Relaxed structures: Al

The crystal structure of Al was changed from fcc to I4/mmm, hcp or Cmcm. The composition was held, and the atoms and the lattice relaxed within each structure's symmetry.

Al (I4/mmm), unstable to distortion according to a learned potential, relaxed in PBE (ABINIT):
{"group": "I4/mmm", "cell": {"a": 3.492, "c": 2.795}, "sites": [["Al", "2a", 0, 0, 0]]}

Al (Cmcm), unstable to distortion according to a learned potential, relaxed in PBE (ABINIT):
{"group": "Cmcm", "cell": {"a": 2.804, "b": 8.918, "c": 2.826}, "sites": [["Al", "4c", 0, 0.135, 0.75]]}
